Relaxed structures: Zn4S3Te

In Zn4S3Te, one Te atom in 4 was replaced by As or Sb. All runs used one cell of 32 atoms, in which the atoms and the lattice relaxed.

Zn4S3Te (Amm2), relaxed in r2SCAN:
{"group": "Amm2", "cell": {"a": 3.948, "b": 7.899, "c": 11.135}, "sites": [["S", "2b", 0.5, 0, 0.8747], ["S", "4d", 0, 0.2481, 0.1252], ["Te", "2b", 0.5, 0, 0.3742], ["Zn", "2a", 0, 0, 0.5182], ["Zn", "2a", 0, 0, 0.998], ["Zn", "4e", 0.5, 0.2335, 0.7422]]}

Zn4S3Te (Amm2), relaxed in r2SCAN+D3(BJ)-ATM:
{"group": "Amm2", "cell": {"a": 3.932, "b": 7.868, "c": 11.089}, "sites": [["S", "2b", 0.5, 0, 0.8748], ["S", "4d", 0, 0.2478, 0.1252], ["Te", "2b", 0.5, 0, 0.3742], ["Zn", "2a", 0, 0, 0.5184], ["Zn", "2a", 0, 0, 0.998], ["Zn", "4e", 0.5, 0.2334, 0.7421]]}

As substituting for Te in Zn4S3Te (Amm2), 1 in 4, relaxed in r2SCAN:
{"group": "Imm2", "cell": {"a": 7.877, "b": 15.384, "c": 11.241}, "sites": [["As", "2a", 0, 0, 0.3676], ["S", "2a", 0, 0, 0.8741], ["S", "2b", 0, 0.5, 0.8727], ["S", "4d", 0, 0.2502, 0.8735], ["S", "8e", 0.2471, 0.1244, 0.1251], ["S", "8e", 0.2491, 0.3757, 0.123], ["Te", "2b", 0, 0.5, 0.374], ["Te", "4d", 0, 0.2457, 0.3739], ["Zn", "4c", 0.2329, 0, 0.7429], ["Zn", "4c", 0.2481, 0.5, 0.7524], ["Zn", "4d", 0, 0.1115, 0.5145], ["Zn", "4d", 0, 0.1255, 0.9989], ["Zn", "4d", 0, 0.3733, 0.5229], ["Zn", "4d", 0, 0.3766, 0.9973], ["Zn", "8e", 0.2325, 0.2497, 0.7416]]}

As substituting for Te in Zn4S3Te (Amm2), 1 in 4, relaxed in PBEsol:
{"group": "Imm2", "cell": {"a": 7.828, "b": 15.262, "c": 11.172}, "sites": [["As", "2b", 0, 0.5, 0.6331], ["S", "2a", 0, 0, 0.1275], ["S", "2b", 0, 0.5, 0.1259], ["S", "4d", 0, 0.2498, 0.1265], ["S", "8e", 0.2466, 0.3757, 0.875], ["S", "8e", 0.2486, 0.1244, 0.877], ["Te", "2a", 0, 0, 0.6261], ["Te", "4d", 0, 0.2547, 0.626], ["Zn", "4c", 0.2327, 0.5, 0.2571], ["Zn", "4c", 0.247, 0, 0.248], ["Zn", "4d", 0, 0.1234, 0.0026], ["Zn", "4d", 0, 0.1269, 0.4769], ["Zn", "4d", 0, 0.3745, 0.0012], ["Zn", "4d", 0, 0.3889, 0.4847], ["Zn", "8e", 0.2324, 0.2503, 0.2583]]}

As substituting for Te in Zn4S3Te (Amm2), 1 in 4, relaxed in r2SCAN+D3(BJ)-ATM:
{"group": "Imm2", "cell": {"a": 7.845, "b": 15.315, "c": 11.199}, "sites": [["As", "2a", 0, 0, 0.3674], ["S", "2a", 0, 0, 0.8741], ["S", "2b", 0, 0.5, 0.8725], ["S", "4d", 0, 0.2501, 0.8735], ["S", "8e", 0.2468, 0.1243, 0.125], ["S", "8e", 0.2488, 0.3756, 0.123], ["Te", "2b", 0, 0.5, 0.374], ["Te", "4d", 0, 0.2456, 0.374], ["Zn", "4c", 0.2328, 0, 0.7429], ["Zn", "4c", 0.2479, 0.5, 0.7523], ["Zn", "4d", 0, 0.1113, 0.5147], ["Zn", "4d", 0, 0.1255, 0.999], ["Zn", "4d", 0, 0.3732, 0.523], ["Zn", "4d", 0, 0.3766, 0.9973], ["Zn", "8e", 0.2324, 0.2497, 0.7416]]}

Sb substituting for Te in Zn4S3Te (Amm2), 1 in 4, spin-polarized, relaxed in r2SCAN:
{"group": "Imm2", "cell": {"a": 7.927, "b": 15.484, "c": 11.287}, "sites": [["S", "2a", 0, 0, 0.1274], ["S", "2b", 0, 0.5, 0.1261], ["S", "4d", 0, 0.2492, 0.1268], ["S", "8e", 0.2451, 0.1252, 0.8725], ["S", "8e", 0.25, 0.1256, 0.3793], ["Sb", "2b", 0, 0.5, 0.6328], ["Te", "2a", 0, 0, 0.6249], ["Te", "4d", 0, 0.2591, 0.6263], ["Zn", "4c", 0.2349, 0.5, 0.2548], ["Zn", "4c", 0.2358, 0, 0.2573], ["Zn", "4d", 0, 0.1236, 0.0031], ["Zn", "4d", 0, 0.1292, 0.484], ["Zn", "4d", 0, 0.3743, 0.0022], ["Zn", "4d", 0, 0.3834, 0.4717], ["Zn", "8e", 0.2334, 0.2482, 0.2573]]}

Sb substituting for Te in Zn4S3Te (Amm2), 1 in 4, spin-polarized, relaxed in PBEsol (doubtful):
{"group": "Imm2", "cell": {"a": 7.877, "b": 15.338, "c": 11.231}, "sites": [["S", "2a", 0, 0, 0.1273], ["S", "2b", 0, 0.5, 0.1263], ["S", "4d", 0, 0.2492, 0.1268], ["S", "8e", 0.2447, 0.1255, 0.8727], ["S", "8e", 0.2495, 0.3746, 0.8793], ["Sb", "2b", 0, 0.5, 0.6329], ["Te", "2a", 0, 0, 0.6255], ["Te", "4d", 0, 0.259, 0.6265], ["Zn", "4c", 0.2342, 0.5, 0.2553], ["Zn", "4c", 0.2353, 0, 0.2569], ["Zn", "4d", 0, 0.1237, 0.0028], ["Zn", "4d", 0, 0.1292, 0.4834], ["Zn", "4d", 0, 0.3743, 0.0022], ["Zn", "4d", 0, 0.384, 0.4717], ["Zn", "8e", 0.2331, 0.2482, 0.2572]]}

Sb substituting for Te in Zn4S3Te (Amm2), 1 in 4, spin-polarized, relaxed in r2SCAN+D3(BJ)-ATM:
{"group": "Imm2", "cell": {"a": 7.897, "b": 15.414, "c": 11.243}, "sites": [["S", "2a", 0, 0, 0.1275], ["S", "2b", 0, 0.5, 0.1261], ["S", "4d", 0, 0.2493, 0.1268], ["S", "8e", 0.2447, 0.1253, 0.8725], ["S", "8e", 0.2498, 0.3744, 0.8794], ["Sb", "2b", 0, 0.5, 0.6332], ["Te", "2a", 0, 0, 0.6249], ["Te", "4d", 0, 0.2594, 0.6262], ["Zn", "4c", 0.2349, 0.5, 0.2548], ["Zn", "4c", 0.2353, 0, 0.2575], ["Zn", "4d", 0, 0.1236, 0.003], ["Zn", "4d", 0, 0.1294, 0.484], ["Zn", "4d", 0, 0.3743, 0.0022], ["Zn", "4d", 0, 0.3838, 0.4712], ["Zn", "8e", 0.2333, 0.2482, 0.2573]]}
